Relaxed structures: HfZrTiPd4As4

One point defect at a time was put into HfZrTiPd4As4: As vacancy (next to 4 Pd, 2 Ti and 2 Zr); Pd vacancy (site 4 of 4); Zr interstitial. The perfect cell has 33 atoms. Its lattice was held, and the atoms relaxed.

HfZrTiPd4As4 (P1), relaxed in r2SCAN:
33
Lattice="6.5113 -3.8662 -0.0095 -0.0866 3.8662 7.6697 -6.5113 -7.7324 0.0095" pbc="T T T"
Hf -6.503 -7.731 0.017
Hf 0.008 -7.731 0.007
Hf 0.008 -3.865 0.007
As -4.94 -5.798 1.508
As 1.571 -5.798 1.498
As 1.571 -1.932 1.498
Pd -1.165 -9.665 1.902
Pd -1.165 -5.799 1.902
Pd -1.165 -1.932 1.902
Pd 0.6 -7.732 2.824
Pd 0.6 -3.865 2.824
Pd 0.6 0.001 2.824
As -2.131 -7.732 3.273
As -2.131 -3.866 3.273
As 4.381 -3.866 3.263
Ti -3.817 -5.8 3.779
Ti 2.694 -5.799 3.77
Ti 2.694 -1.933 3.77
Zr -0.598 -5.799 4.763
Zr -0.598 -1.933 4.763
Zr 5.913 -1.933 4.753
As -5.189 -3.867 5.225
As 1.323 -3.867 5.216
As 1.323 -0.001 5.216
Pd -2.64 -3.867 5.745
Pd 3.871 -3.867 5.736
Pd 3.871 -0.001 5.736
Pd 1.958 -1.935 6.745
Pd 1.958 1.931 6.745
Pd -4.554 -1.935 6.754
As -1.951 -5.799 7.189
As -1.951 -1.933 7.189
As 4.561 -1.933 7.18

HfZrTiPd4As4 (P1), relaxed in PBEsol:
33
Lattice="6.4193 -3.8483 0.003 -0.0708 3.8483 7.6122 -6.4193 -7.6966 -0.003" pbc="T T T"
As -4.841 -5.771 1.487
As 1.578 -5.771 1.49
As 1.578 -1.923 1.49
Pd -1.152 -9.62 1.889
Pd -1.152 -5.772 1.889
Pd -1.152 -1.923 1.889
Pd 0.604 -7.696 2.793
Pd 0.604 -3.847 2.793
Pd 0.604 0.001 2.793
As -2.084 -7.696 3.236
As -2.084 -3.848 3.236
As 4.335 -3.848 3.239
Ti -3.747 -5.773 3.762
Ti 2.672 -5.773 3.765
Ti 2.672 -1.924 3.765
Zr -0.576 -5.773 4.733
Zr -0.576 -1.924 4.733
Zr 5.843 -1.924 4.736
As -5.1 -3.85 5.166
As 1.319 -3.85 5.169
As 1.319 -0.001 5.169
Pd -2.592 -3.849 5.708
Pd 3.827 -3.849 5.711
Pd 3.827 -0.001 5.711
Pd -4.483 -1.926 6.682
Pd 1.936 -1.926 6.685
Pd 1.936 1.922 6.685
As -1.945 -5.773 7.146
As -1.945 -1.924 7.146
As 4.474 -1.924 7.149
Hf -0.074 -7.696 7.607
Hf -0.074 -3.847 7.607
Hf -0.074 0.001 7.607

A neutral As vacancy (next to 4 Pd, 2 Ti and 2 Zr) in HfZrTiPd4As4 (P1), 33-atom cell, relaxed in r2SCAN:
32
Lattice="6.5113 -3.8662 -0.0095 -0.0866 3.8662 7.6697 -6.5113 -7.7324 0.0095" pbc="T T T"
Hf -0.003 -11.58 0.026
Hf -0.014 -3.863 0.012
Hf -0.022 -7.748 0.069
As -4.923 -5.799 1.517
As 1.512 -5.805 1.511
As 1.596 -1.927 1.502
Pd -1.174 -1.908 1.916
Pd -1.197 -9.569 1.954
Pd -1.196 -5.918 1.972
Pd 0.585 -3.849 2.825
Pd 0.666 0.003 2.819
Pd 0.599 -7.755 2.886
As -2.128 -3.896 3.22
As 4.381 -3.82 3.229
Ti 2.71 -5.803 3.773
Ti -3.827 -5.749 3.826
Ti 2.656 -1.993 3.819
Zr -0.601 -5.851 4.736
Zr 5.912 -1.894 4.739
Zr -0.584 -1.921 4.779
As 1.307 -3.877 5.231
As 1.327 0.005 5.208
As -5.161 -3.865 5.259
Pd 3.879 -0.002 5.439
Pd -2.583 -3.871 5.721
Pd 3.899 -3.866 5.714
Pd -4.543 -1.924 6.754
Pd 1.964 -1.921 6.753
Pd 1.96 1.912 6.751
As -1.96 -5.846 7.18
As -1.952 -1.932 7.213
As 4.553 -1.886 7.161

A neutral As vacancy (next to 4 Pd, 2 Ti and 2 Zr) in HfZrTiPd4As4 (P1), 33-atom cell, relaxed in PBEsol:
32
Lattice="6.4193 -3.8483 0.003 -0.0708 3.8483 7.6122 -6.4193 -7.6966 -0.003" pbc="T T T"
Hf -0.025 -11.518 0.011
Hf -0.026 -7.718 0.056
As -4.812 -5.773 1.488
As 1.527 -5.78 1.494
As 1.587 -1.916 1.497
Pd -1.203 -9.488 1.944
Pd -1.164 -1.903 1.902
Pd -1.194 -5.918 1.953
Pd 0.622 -7.72 2.844
Pd 0.586 -3.848 2.785
Pd 0.647 0.019 2.777
As -2.067 -3.884 3.187
As 4.347 -3.798 3.204
Ti 2.693 -5.777 3.762
Ti -3.736 -5.733 3.796
Ti 2.652 -1.971 3.801
Zr -0.579 -5.839 4.71
Zr -0.561 -1.911 4.746
Zr 5.839 -1.875 4.727
As 1.335 0.009 5.15
As -5.063 -3.851 5.192
As 1.307 -3.858 5.173
Pd 3.835 0 5.507
Pd -2.535 -3.852 5.686
Pd 3.851 -3.85 5.687
Pd -4.476 -1.919 6.676
Pd 1.934 -1.917 6.69
Pd 1.925 1.911 6.697
As 4.461 -1.89 7.138
As -1.967 -5.804 7.15
As -1.947 -1.925 7.168
Hf -0.093 -0.001 7.606

A neutral Pd vacancy (site 4 of 4) in HfZrTiPd4As4 (P1), 33-atom cell, relaxed in r2SCAN:
32
Lattice="6.5113 -3.8662 -0.0095 -0.0866 3.8662 7.6697 -6.5113 -7.7324 0.0095" pbc="T T T"
Hf 0.006 -7.739 0.017
Hf 0.012 -3.863 0.038
Hf 0.008 0.006 0.034
As 1.544 -1.93 1.396
As -4.949 -5.798 1.496
As 1.572 -5.802 1.5
Pd -1.165 -9.679 1.899
Pd -1.156 -5.791 1.895
Pd -1.171 -1.923 1.907
Pd 0.611 -3.853 2.846
Pd 0.596 -7.73 2.861
Pd 0.608 -0.015 2.863
As -2.138 -7.728 3.256
As -2.118 -3.865 3.295
As 4.349 -3.868 3.261
Ti 2.672 -1.907 3.72
Ti -3.847 -5.798 3.764
Ti 2.695 -5.827 3.78
Zr 5.91 -1.942 4.735
Zr -0.587 -5.808 4.763
Zr -0.586 -1.918 4.751
As 1.318 -3.861 5.247
As -5.166 -3.98 5.289
As 1.349 0.11 5.281
Pd 3.855 -3.864 5.729
Pd 3.873 0.01 5.717
Pd -2.642 -3.887 5.758
Pd -4.549 -1.978 6.727
Pd 1.949 -1.886 6.725
As -1.932 -5.81 7.164
As -1.947 -1.93 7.18
As 4.592 -1.929 7.16

A neutral Pd vacancy (site 4 of 4) in HfZrTiPd4As4 (P1), 33-atom cell, relaxed in PBEsol:
32
Lattice="6.4193 -3.8483 0.003 -0.0708 3.8483 7.6122 -6.4193 -7.6966 -0.003" pbc="T T T"
Hf -0.01 -7.707 0
Hf 0.002 -3.838 0.02
Hf 6.409 -3.843 0.022
As 1.554 -1.918 1.381
As -4.849 -5.772 1.474
As 1.575 -5.777 1.493
Pd -1.157 -9.635 1.885
Pd -1.137 -5.764 1.882
Pd -1.163 -1.913 1.894
Pd 0.602 -7.701 2.825
Pd 0.621 -3.831 2.803
Pd 0.614 -0.011 2.823
As -2.083 -7.691 3.221
As 4.306 -3.851 3.244
As -2.061 -3.847 3.264
Ti -3.767 -5.77 3.739
Ti 2.648 -1.895 3.721
Ti 2.67 -5.804 3.78
Zr -0.565 -5.781 4.735
Zr -0.564 -1.906 4.72
Zr 5.838 -1.936 4.721
As -5.073 -3.969 5.229
As 1.317 -3.843 5.192
As 1.352 0.113 5.231
Pd -2.592 -3.868 5.726
Pd 3.809 -3.846 5.71
Pd 3.832 0.008 5.695
Pd -4.486 -1.969 6.659
Pd 1.927 -1.88 6.669
As -1.95 -5.784 7.124
As -1.943 -1.919 7.137
As 4.494 -1.92 7.135

A neutral Zr interstitial in HfZrTiPd4As4 (P1), 33-atom cell, relaxed in r2SCAN:
34
Lattice="6.5113 -3.8662 -0.0095 -0.0866 3.8662 7.6697 -6.5113 -7.7324 0.0095" pbc="T T T"
Zr -3.319 -7.73 1.001
As 1.611 -5.795 1.474
As -5.013 -5.705 1.489
As 1.499 -2.035 1.506
Pd -1.178 -9.662 1.904
Pd -1.202 -5.804 1.899
Pd -1.157 -1.931 1.885
Pd 0.594 -7.68 2.808
Pd 0.564 -3.932 2.834
Pd 0.662 0.009 2.794
As 4.401 -3.883 3.262
As -2.128 -3.85 3.274
As -2.049 -7.733 3.374
Ti 2.693 -5.815 3.761
Ti -3.82 -5.739 3.798
Ti 2.718 -1.976 3.783
Zr -0.578 -1.931 4.737
Zr -0.593 -5.778 4.763
Zr 5.928 -1.957 4.762
As -5.198 -3.871 5.199
As 1.35 -3.854 5.211
As 1.342 -0.011 5.209
Pd 3.893 -3.878 5.731
Pd -2.629 -3.859 5.764
Pd 3.848 0.007 5.762
Pd -4.57 -1.961 6.708
Pd 1.975 -1.929 6.733
Pd 1.943 1.954 6.722
As -1.928 -5.808 7.193
As -1.94 -1.911 7.189
As 4.57 -1.945 7.165
Hf -0.04 -3.822 7.636
Hf -0.078 -0.012 7.649
Hf 6.402 -0.026 7.638

A neutral Zr interstitial in HfZrTiPd4As4 (P1), 33-atom cell, relaxed in PBEsol:
34
Lattice="6.4193 -3.8483 0.003 -0.0708 3.8483 7.6122 -6.4193 -7.6966 -0.003" pbc="T T T"
Zr -3.27 -7.692 0.987
As 1.615 -5.77 1.466
As -4.942 -5.669 1.464
As 1.487 -2.035 1.485
Pd -1.169 -9.622 1.899
Pd -1.18 -5.768 1.89
Pd -1.154 -1.926 1.879
Pd 0.6 -7.644 2.792
Pd 0.578 -3.909 2.81
Pd 0.663 0.004 2.767
As 4.352 -3.864 3.235
As -2.088 -3.836 3.233
As -1.996 -7.693 3.342
Ti 2.668 -5.783 3.757
Ti -3.753 -5.727 3.762
Ti 2.685 -1.955 3.76
Zr -0.565 -5.747 4.738
Zr 5.864 -1.951 4.748
Zr -0.56 -1.921 4.713
As -5.106 -3.854 5.154
As 1.345 -3.832 5.17
As 1.342 -0.014 5.162
Pd 3.846 -3.85 5.693
Pd -2.58 -3.843 5.714
Pd 3.815 -0.004 5.73
Pd 1.928 -5.793 6.642
Pd 1.957 -1.919 6.673
Pd 1.937 1.935 6.659
As -1.913 -5.788 7.146
As -1.933 -1.892 7.139
As 4.49 -1.94 7.139
Hf -0.051 -3.804 7.576
Hf -0.071 -0.015 7.581
Hf 6.324 -0.026 7.588
